Relaxed structures: Zn4STe3

Films of Zn4STe3 with (100) faces were cut to different thicknesses. Each has the bulk's composition, and bare surfaces. The in-plane lattice was held at the bulk's, and all atoms relaxed.

Zn4STe3 (I-42m), relaxed in PBEsol (GPAW):
{"group": "I-42m", "cell": {"a": 5.884, "c": 11.717}, "sites": [["S", "2b", 0, 0, 0.5], ["Te", "2a", 0, 0, 0], ["Te", "4d", 0, 0.5, 0.25], ["Zn", "8i", 0.2293, 0.2293, 0.6173]]}

The (100) surface of Zn4STe3 (I-42m), 5.9 Å film, relaxed in HSE06 (VASP):
16
Lattice="5.9633 0 0 0 11.8938 0 0 0 18.6485" pbc="T T F"
Te 2.982 5.947 7.451
Te 0 2.752 7.656
Te 0 9.142 7.656
S 2.982 0 8.282
Zn 1.467 4.475 9.151
Zn 4.496 4.475 9.151
Zn 1.467 7.419 9.151
Zn 4.496 7.419 9.151
Zn 1.514 1.472 9.498
Zn 4.449 1.472 9.498
Zn 1.514 10.422 9.498
Zn 4.449 10.422 9.498
S 0 5.947 10.366
Te 2.982 3.195 10.993
Te 2.982 8.698 10.993
Te 0 0 11.197

The (100) surface of Zn4STe3 (I-42m), 5.9 Å film, relaxed in PBEsol (GPAW):
16
Lattice="5.8835 0 0 0 11.7172 0 0 0 18.6485" pbc="T T F"
Te 2.942 5.859 7.486
Te 0 2.729 7.652
Te 0 8.988 7.652
S 2.942 0 8.222
Zn 1.443 4.41 9.183
Zn 4.441 4.41 9.183
Zn 1.443 7.307 9.183
Zn 4.441 7.307 9.183
Zn 1.499 1.448 9.466
Zn 4.384 1.448 9.466
Zn 1.499 10.269 9.466
Zn 4.384 10.269 9.466
S 0 5.859 10.426
Te 2.942 3.13 10.996
Te 2.942 8.588 10.996
Te 0 0 11.162

The (100) surface of Zn4STe3 (I-42m), 5.9 Å film, relaxed in r2SCAN (VASP):
16
Lattice="5.937 0 0 0 11.8217 0 0 0 18.6485" pbc="T T F"
Te 2.969 5.911 7.471
Te 0 2.745 7.651
Te 0 9.077 7.651
S 2.969 0 8.25
Zn 1.456 4.452 9.175
Zn 4.481 4.452 9.175
Zn 1.456 7.37 9.175
Zn 4.481 7.37 9.175
Zn 1.512 1.459 9.474
Zn 4.425 1.459 9.474
Zn 1.512 10.363 9.474
Zn 4.425 10.363 9.474
S 0 5.911 10.399
Te 2.969 3.166 10.998
Te 2.969 8.656 10.998
Te 0 0 11.177

The (100) surface of Zn4STe3 (I-42m), 8.8 Å film, relaxed in HSE06 (VASP):
24
Lattice="5.9633 0 0 0 11.8938 0 0 0 21.5964" pbc="T T F"
Zn 1.587 1.622 7.569
Te 5.698 3.233 7.562
Te 2.982 5.947 7.598
Te 0.266 8.661 7.562
Zn 4.376 10.272 7.569
S 2.982 0 8.187
Zn 4.502 1.657 9.317
Zn 1.402 4.801 9.258
Zn 4.561 7.093 9.258
Zn 1.461 10.237 9.317
Te 0 0 10.798
Te 2.982 3.15 10.798
S 0 5.947 10.798
Te 2.982 8.744 10.798
Zn 1.461 1.657 12.28
Zn 4.561 4.801 12.339
Zn 1.402 7.093 12.339
Zn 4.502 10.237 12.28
S 2.982 0 13.409
Zn 4.376 1.622 14.027
Te 0.266 3.233 14.034
Te 2.982 5.947 13.998
Te 5.698 8.661 14.034
Zn 1.587 10.272 14.027

The (100) surface of Zn4STe3 (I-42m), 8.8 Å film, relaxed in PBEsol (GPAW):
24
Lattice="5.8835 0 0 0 11.7172 0 0 0 21.5964" pbc="T T F"
Te 5.566 3.265 7.628
Te 0.317 8.452 7.628
Zn 1.563 1.684 7.714
Te 2.942 5.859 7.663
Zn 4.321 10.033 7.714
S 2.942 0 8.202
Zn 4.421 1.603 9.313
Zn 1.356 4.692 9.293
Zn 4.527 7.025 9.293
Zn 1.463 10.114 9.313
Te 0 0 10.798
Te 2.942 3.1 10.798
S 0 5.859 10.798
Te 2.942 8.618 10.798
Zn 1.463 1.603 12.284
Zn 4.527 4.692 12.303
Zn 1.356 7.025 12.303
Zn 4.421 10.114 12.284
S 2.942 0 13.394
Zn 4.321 1.684 13.883
Te 2.942 5.859 13.933
Zn 1.563 10.033 13.883
Te 0.317 3.265 13.968
Te 5.566 8.452 13.968

The (100) surface of Zn4STe3 (I-42m), 8.8 Å film, relaxed in r2SCAN (VASP):
24
Lattice="5.937 0 0 0 11.8217 0 0 0 21.5964" pbc="T T F"
Zn 1.581 1.625 7.623
Te 5.666 3.221 7.577
Te 2.969 5.911 7.618
Te 0.271 8.601 7.577
Zn 4.356 10.197 7.623
S 2.969 0 8.208
Zn 4.478 1.639 9.32
Zn 1.39 4.765 9.267
Zn 4.547 7.057 9.267
Zn 1.459 10.183 9.32
Te 0 0 10.798
Te 2.969 3.132 10.798
S 0 5.911 10.798
Te 2.969 8.69 10.798
Zn 1.459 1.639 12.277
Zn 4.547 4.765 12.329
Zn 1.39 7.057 12.329
Zn 4.478 10.183 12.277
S 2.969 0 13.389
Zn 4.356 1.625 13.974
Te 0.271 3.221 14.019
Te 2.969 5.911 13.978
Te 5.666 8.601 14.019
Zn 1.581 10.197 13.974

The (100) surface of Zn4STe3 (I-42m), 11.8 Å film, relaxed in HSE06 (VASP):
32
Lattice="5.9633 0 0 0 11.8938 0 0 0 24.5444" pbc="T T F"
Te 5.687 3.223 7.541
Te 0.276 8.671 7.541
Zn 1.577 1.605 7.595
Te 2.982 5.947 7.601
Zn 4.386 10.289 7.595
S 2.982 0 8.222
Zn 1.395 4.751 9.21
Zn 4.568 7.143 9.21
Zn 4.551 1.658 9.346
Zn 1.413 10.235 9.346
S 0 5.947 10.747
Te 0 0 10.837
Te 2.879 3.057 10.785
Te 3.084 8.837 10.785
Zn 4.635 4.557 12.102
Zn 1.329 7.337 12.102
Zn 1.653 1.39 12.443
Zn 4.31 10.504 12.443
Te 2.982 5.947 13.708
S 2.982 0 13.797
Te 5.861 2.89 13.76
Te 0.103 9.004 13.76
Zn 1.569 4.288 15.198
Zn 4.394 7.605 15.198
Zn 4.377 1.196 15.334
Zn 1.586 10.698 15.334
S 0 5.947 16.323
Te 0 0 16.943
Zn 4.559 4.342 16.949
Zn 1.405 7.552 16.949
Te 2.705 2.724 17.003
Te 3.258 9.17 17.003

The (100) surface of Zn4STe3 (I-42m), 11.8 Å film, relaxed in PBEsol (GPAW):
32
Lattice="5.8835 0 0 0 11.7172 0 0 0 24.5444" pbc="T T F"
Te 5.539 3.256 7.62
Te 0.345 8.461 7.62
Zn 1.515 1.639 7.745
Te 2.942 5.859 7.688
Zn 4.368 10.078 7.745
S 2.942 0 8.261
Zn 1.339 4.654 9.267
Zn 4.544 7.063 9.267
Zn 4.445 1.619 9.358
Zn 1.439 10.099 9.358
Te 0 0 10.828
Te 2.814 3.017 10.808
S 0 5.859 10.787
Te 3.07 8.701 10.808
Zn 4.55 4.497 12.11
Zn 1.334 7.221 12.11
Zn 1.608 1.362 12.434
Zn 4.276 10.355 12.434
Te 5.756 2.842 13.737
Te 2.942 5.859 13.717
Te 0.128 8.875 13.737
S 2.942 0 13.758
Zn 1.503 4.24 15.187
Zn 4.381 7.477 15.187
Zn 4.281 1.205 15.278
Zn 1.603 10.513 15.278
S 0 5.859 16.284
Zn 4.457 4.22 16.799
Zn 1.426 7.497 16.799
Te 0 0 16.856
Te 2.597 2.603 16.924
Te 3.287 9.114 16.924

The (100) surface of Zn4STe3 (I-42m), 11.8 Å film, relaxed in r2SCAN (VASP):
32
Lattice="5.937 0 0 0 11.8217 0 0 0 24.5444" pbc="T T F"
Te 5.659 3.197 7.548
Te 0.278 8.624 7.548
Zn 1.57 1.585 7.605
Te 2.969 5.911 7.622
Zn 4.367 10.236 7.605
S 2.969 0 8.247
Zn 1.387 4.713 9.223
Zn 4.55 7.109 9.223
Zn 4.533 1.641 9.354
Zn 1.404 10.18 9.354
S 0 5.911 10.747
Te 0 0 10.848
Te 2.866 3.034 10.791
Te 3.071 8.787 10.791
Zn 4.612 4.532 12.095
Zn 1.325 7.29 12.095
Zn 1.643 1.379 12.45
Zn 4.294 10.442 12.45
Te 2.969 5.911 13.697
S 2.969 0 13.797
Te 5.835 2.877 13.754
Te 0.102 8.945 13.754
Zn 1.564 4.269 15.191
Zn 4.373 7.552 15.191
Zn 4.356 1.198 15.321
Zn 1.581 10.624 15.321
S 0 5.911 16.297
Te 0 0 16.922
Zn 4.538 4.325 16.939
Zn 1.399 7.496 16.939
Te 2.691 2.714 16.997
Te 3.246 9.108 16.997

The (100) surface of Zn4STe3 (I-42m), 14.7 Å film, relaxed in HSE06 (VASP):
40
Lattice="5.9633 0 0 0 11.8938 0 0 0 27.4923" pbc="T T F"
Te 5.696 3.225 7.514
Te 0.268 8.669 7.514
Zn 1.595 1.62 7.557
Te 2.982 5.947 7.592
Zn 4.368 10.274 7.557
S 2.982 0 8.186
Zn 1.383 4.766 9.205
Zn 4.58 7.128 9.205
Zn 4.561 1.649 9.307
Zn 1.402 10.245 9.307
Te 2.898 3.054 10.738
Te 3.065 8.84 10.738
Te 0 0 10.822
S 0 5.947 10.761
Zn 4.585 4.57 12.115
Zn 1.378 7.323 12.115
Zn 1.654 1.421 12.387
Zn 4.309 10.473 12.387
S 2.982 0 13.746
Te 0 2.975 13.746
Te 2.982 5.947 13.746
Te 0 8.919 13.746
Zn 4.309 1.421 15.105
Zn 1.654 10.473 15.105
Zn 1.378 4.57 15.377
Zn 4.585 7.323 15.377
Te 0 0 16.67
S 0 5.947 16.731
Te 3.065 3.054 16.755
Te 2.898 8.84 16.755
Zn 1.402 1.649 18.185
Zn 4.561 10.245 18.185
Zn 4.58 4.766 18.288
Zn 1.383 7.128 18.288
S 2.982 0 19.307
Zn 4.368 1.62 19.935
Te 2.982 5.947 19.9
Zn 1.595 10.274 19.935
Te 0.268 3.225 19.978
Te 5.696 8.669 19.978

The (100) surface of Zn4STe3 (I-42m), 14.7 Å film, relaxed in PBEsol (GPAW):
40
Lattice="5.8835 0 0 0 11.7172 0 0 0 27.4923" pbc="T T F"
Te 5.56 3.264 7.617
Te 0.324 8.453 7.617
Zn 1.561 1.679 7.74
Te 2.942 5.859 7.703
Zn 4.323 10.038 7.74
S 2.942 0 8.242
Zn 4.469 1.603 9.332
Zn 1.331 4.671 9.289
Zn 4.552 7.046 9.289
Zn 1.414 10.114 9.332
Te 0 0 10.842
Te 2.847 3.009 10.775
S 0 5.859 10.824
Te 3.036 8.708 10.775
Zn 4.521 4.495 12.143
Zn 1.362 7.222 12.143
Zn 1.628 1.389 12.399
Zn 4.256 10.329 12.399
S 2.942 0 13.746
Te 0 2.919 13.746
Te 2.942 5.859 13.746
Te 0 8.798 13.746
Zn 4.256 1.389 15.094
Zn 1.628 10.329 15.094
Zn 1.362 4.495 15.349
Zn 4.521 7.222 15.349
Te 0 0 16.65
Te 3.036 3.009 16.717
S 0 5.859 16.668
Te 2.847 8.708 16.717
Zn 1.414 1.603 18.161
Zn 4.552 4.671 18.204
Zn 1.331 7.046 18.204
Zn 4.469 10.114 18.161
S 2.942 0 19.25
Zn 4.323 1.679 19.753
Te 2.942 5.859 19.789
Zn 1.561 10.038 19.753
Te 0.324 3.264 19.875
Te 5.56 8.453 19.875

The (100) surface of Zn4STe3 (I-42m), 14.7 Å film, relaxed in r2SCAN (VASP):
40
Lattice="5.937 0 0 0 11.8217 0 0 0 27.4923" pbc="T T F"
Te 5.666 3.206 7.529
Te 0.271 8.616 7.529
Zn 1.582 1.604 7.586
Te 2.969 5.911 7.618
Zn 4.355 10.218 7.586
S 2.969 0 8.216
Zn 1.376 4.727 9.222
Zn 4.561 7.095 9.222
Zn 4.54 1.635 9.32
Zn 1.397 10.187 9.32
Te 2.885 3.035 10.749
Te 3.052 8.787 10.749
Te 0 0 10.839
S 0 5.911 10.764
Zn 4.562 4.547 12.112
Zn 1.375 7.275 12.112
Zn 1.646 1.413 12.4
Zn 4.291 10.409 12.4
S 2.969 0 13.746
Te 0 2.965 13.746
Te 2.969 5.911 13.746
Te 0 8.856 13.746
Zn 4.291 1.413 15.092
Zn 1.646 10.409 15.092
Zn 1.375 4.547 15.38
Zn 4.562 7.275 15.38
Te 0 0 16.654
Te 3.052 3.035 16.743
S 0 5.911 16.728
Te 2.885 8.787 16.743
Zn 1.397 1.635 18.172
Zn 4.54 10.187 18.172
Zn 4.561 4.727 18.27
Zn 1.376 7.095 18.27
S 2.969 0 19.276
Zn 4.355 1.604 19.907
Te 2.969 5.911 19.875
Zn 1.582 10.218 19.907
Te 0.271 3.206 19.963
Te 5.666 8.616 19.963
